Relaxed structures from a DFT study of ZnO (P63mc) with Ga on 2.08% of the Zn sites (8.8×10²⁰ cm⁻³); periodic array of neutral dopants, at the undoped r2SCAN lattice

They can include metastable forms, forms that only their symmetry keeps from distorting, and reference structures, such as a clean host or a free molecule. Many lattices were held, and may come from another functional.

A doped cell (1 Ga, 48 O and 47 Zn atoms), relaxed in r2SCAN on the undoped crystal's lattice:
96
Lattice="0 0 -10.4233 -9.7064 -5.604 0 -9.7064 5.604 0" pbc="T T T"
Zn -9.686 -3.724 -10.415
Zn -17.774 -0.922 -10.415
Zn -4.874 -0.922 -10.415
Ga -1.618 -0.934 -10.413
Zn -12.942 1.844 -10.415
Zn -9.706 1.844 -10.415
Zn -3.256 1.88 -10.415
O -6.47 -3.736 -8.451
O -14.56 -0.934 -8.459
O -11.324 -0.935 -8.451
O -8.089 -0.934 -8.459
O -1.618 -0.934 -8.536
O -6.472 1.868 -8.451
O -9.71 -3.744 -8.447
O -4.844 -0.933 -8.447
O -12.936 1.875 -8.447
O -9.712 1.875 -8.447
O -3.232 1.86 -8.447
O -8.097 4.671 -8.447
Zn -8.082 -4.666 -7.81
Zn -11.324 -4.648 -7.796
Zn -16.174 -1.867 -7.821
Zn -12.944 -1.866 -7.821
Zn -9.704 -1.866 -7.821
Zn -6.474 -1.867 -7.821
Zn -3.255 -1.879 -7.796
Zn -14.561 0.931 -7.821
Zn -11.324 0.926 -7.81
Zn -8.088 0.931 -7.821
Zn -4.86 0.938 -7.81
Zn -9.687 3.725 -7.796
O -8.091 -4.671 -5.835
O -12.942 -1.872 -5.845
O -9.706 -1.872 -5.845
O -6.468 -1.866 -5.845
O -3.226 -1.863 -5.836
O -14.556 0.936 -5.845
O -11.324 0.936 -5.835
O -8.092 0.936 -5.845
O -4.851 0.933 -5.835
O -1.618 0.923 -5.836
O -9.716 3.741 -5.836
O -6.474 3.738 -5.845
Zn -9.703 -3.733 -5.21
Zn -6.469 -3.735 -5.22
Zn -17.791 -0.933 -5.21
Zn -14.56 -0.934 -5.221
Zn -11.324 -0.937 -5.22
Zn -8.089 -0.934 -5.221
Zn -4.857 -0.933 -5.21
Zn -1.618 -0.934 -5.188
Zn -12.943 1.864 -5.21
Zn -9.706 1.864 -5.21
Zn -6.473 1.869 -5.22
Zn -3.238 1.871 -5.21
O -9.712 -3.738 -3.224
O -6.472 -3.736 -3.24
O -14.56 -0.934 -3.24
O -11.324 -0.933 -3.24
O -8.089 -0.934 -3.24
O -4.849 -0.938 -3.224
O -1.618 -0.934 -3.205
O -12.943 1.874 -3.224
O -9.706 1.874 -3.224
O -6.47 1.868 -3.24
O -3.23 1.866 -3.224
O -8.093 4.667 -3.224
Zn -11.324 -4.661 -2.625
Zn -8.084 -4.667 -2.616
Zn -12.942 -1.861 -2.618
Zn -9.706 -1.861 -2.618
Zn -6.477 -1.871 -2.618
Zn -3.243 -1.872 -2.625
Zn -14.565 0.931 -2.618
Zn -11.324 0.928 -2.616
Zn -8.083 0.931 -2.618
Zn -4.858 0.937 -2.616
Zn -9.699 3.732 -2.625
Zn -6.465 3.733 -2.618
O -8.095 -4.674 -0.634
O -12.936 -1.878 -0.635
O -9.713 -1.878 -0.635
O -6.459 -1.868 -0.635
O -3.154 -1.821 -0.591
O -1.618 0.84 -0.591
O -14.554 0.944 -0.635
O -11.324 0.941 -0.634
O -8.094 0.944 -0.635
O -4.847 0.93 -0.634
O -6.483 3.736 -0.635
O -9.788 3.783 -0.591
Zn -6.473 -3.737 -0.004
Zn -14.56 -0.934 -0.012
Zn -11.324 -0.932 -0.004
Zn -8.089 -0.934 -0.012
Zn -6.469 1.867 -0.004
